Relaxed structures: TiAsCl

Biaxial strain was applied to TiAsCl in the (0001) plane. Positive strain is tensile. The atoms and the rest of the lattice relaxed, so that the only stress is the imposed one.

TiAsCl (P3m1), +1% biaxial strain in the (0001) plane, relaxed in PBE+D3(BJ) (GPAW):
{"group": "P3m1", "cell": {"a": 3.492, "c": 5.871}, "sites": [["As", "1b", "1/3", "2/3", 0.7463], ["Cl", "1a", 0, 0, 0.2618], ["Ti", "1c", "2/3", "1/3", 0.992]]}

TiAsCl (P3m1), +2% biaxial strain in the (0001) plane, relaxed in PBE+D3(BJ) (GPAW):
{"group": "P3m1", "cell": {"a": 3.526, "c": 5.844}, "sites": [["As", "1c", "2/3", "1/3", 0.7479], ["Cl", "1b", "1/3", "2/3", 0.2609], ["Ti", "1a", 0, 0, 0.9912]]}

TiAsCl (P3m1), +3% biaxial strain in the (0001) plane, relaxed in PBE+D3(BJ) (GPAW):
{"group": "P3m1", "cell": {"a": 3.561, "c": 5.816}, "sites": [["As", "1c", "2/3", "1/3", 0.7495], ["Cl", "1a", 0, 0, 0.2601], ["Ti", "1b", "1/3", "2/3", 0.9904]]}

TiAsCl (P3m1), +3% biaxial strain in the (0001) plane, other dimensions held, relaxed in PBE+D3(BJ) (GPAW):
{"group": "P3m1", "cell": {"a": 3.561, "c": 5.897}, "sites": [["As", "1c", "2/3", "1/3", 0.7523], ["Cl", "1a", 0, 0, 0.2573], ["Ti", "1b", "1/3", "2/3", 0.9905]]}
